Relaxed structures: W5Mo

In W5Mo, every Mo atom was replaced by Nb or Ta. Each began in the structure of W5Mo, and the atoms and the lattice relaxed within its symmetry.

W5Nb (Cmmm), relaxed in PBE (Quantum ESPRESSO):
{"group": "Cmmm", "cell": {"a": 3.196, "b": 4.522, "c": 13.618}, "sites": [["Nb", "2a", 0, 0, 0], ["W", "2c", 0, 0.5, 0.5], ["W", "4k", 0, 0, 0.3351], ["W", "4l", 0, 0.5, 0.1713]]}

W5Ta (Cmmm), relaxed in PBE (Quantum ESPRESSO):
{"group": "Cmmm", "cell": {"a": 3.199, "b": 4.534, "c": 13.579}, "sites": [["Ta", "2a", 0, 0, 0], ["W", "2c", 0, 0.5, 0.5], ["W", "4k", 0, 0, 0.3349], ["W", "4l", 0, 0.5, 0.1708]]}
